Relaxed structures: Sn6Ge7Si3

In Sn6Ge7Si3, every Si atom was replaced by C or Pb. Each began in the structure of Sn6Ge7Si3, and the atoms and the lattice relaxed within its symmetry.

Sn6Ge7Si3 (Pm), relaxed in PBEsol (VASP):
{"group": "Pm", "cell": {"a": 7.296, "b": 4.193, "c": 13.825, "beta": 90.09}, "sites": [["Ge", "1a", 0.6674, 0, 0.6595], ["Ge", "1a", 0.6683, 0, 0.836], ["Ge", "1a", 0.98, 0, 0.0986], ["Ge", "1a", 0.9945, 0, 0.6007], ["Ge", "1b", 0.1659, 0.5, 0.6559], ["Ge", "1b", 0.1678, 0.5, 0.8383], ["Ge", "1b", 0.5038, 0.5, 0.6062], ["Si", "1b", 0.5221, 0.5, 0.0916], ["Si", "1b", 0.8276, 0.5, 0.156], ["Si", "1b", 0.8311, 0.5, 0.3309], ["Sn", "1a", 0.3311, 0, 0.3441], ["Sn", "1a", 0.3379, 0, 0.1447], ["Sn", "1a", 0.9782, 0, 0.4081], ["Sn", "1a", 0.9969, 0, 0.9069], ["Sn", "1b", 0.5051, 0.5, 0.9049], ["Sn", "1b", 0.5224, 0.5, 0.4175]]}

Sn6Ge7C3 (Pm), unstable to distortion according to a learned potential, relaxed in PBEsol (VASP):
{"group": "Pm", "cell": {"a": 7.324, "b": 4.212, "c": 12.529, "beta": 98.84}, "sites": [["C", "1b", 0.577, 0.5, 0.1071], ["C", "1b", 0.672, 0.5, 0.2041], ["C", "1b", 0.7323, 0.5, 0.3114], ["Ge", "1a", 0.6927, 0, 0.6664], ["Ge", "1a", 0.7443, 0, 0.868], ["Ge", "1a", 0.9754, 0, 0.1314], ["Ge", "1a", 0.9901, 0, 0.5831], ["Ge", "1b", 0.1794, 0.5, 0.6409], ["Ge", "1b", 0.2304, 0.5, 0.8426], ["Ge", "1b", 0.5147, 0.5, 0.6051], ["Sn", "1a", 0.1008, 0, 0.9312], ["Sn", "1a", 0.2513, 0, 0.3089], ["Sn", "1a", 0.4052, 0, 0.1117], ["Sn", "1a", 0.8714, 0, 0.3626], ["Sn", "1b", 0.4798, 0.5, 0.3932], ["Sn", "1b", 0.5831, 0.5, 0.9323]]}

Sn6Ge7Pb3 (Pm), relaxed in PBEsol (VASP):
{"group": "Pm", "cell": {"a": 7.614, "b": 4.381, "c": 14.576, "beta": 90.27}, "sites": [["Ge", "1a", 0.0087, 0, 0.0776], ["Ge", "1a", 0.6683, 0, 0.658], ["Ge", "1a", 0.674, 0, 0.8303], ["Ge", "1a", 0.9999, 0, 0.6139], ["Ge", "1b", 0.1652, 0.5, 0.6581], ["Ge", "1b", 0.1653, 0.5, 0.8299], ["Ge", "1b", 0.5007, 0.5, 0.6116], ["Pb", "1b", 0.4896, 0.5, 0.0774], ["Pb", "1b", 0.8355, 0.5, 0.3471], ["Pb", "1b", 0.8469, 0.5, 0.1447], ["Sn", "1a", 0, 0, 0.4343], ["Sn", "1a", 0.0063, 0, 0.8944], ["Sn", "1a", 0.3155, 0, 0.1588], ["Sn", "1a", 0.3267, 0, 0.3528], ["Sn", "1b", 0.4971, 0.5, 0.4291], ["Sn", "1b", 0.5005, 0.5, 0.8818]]}
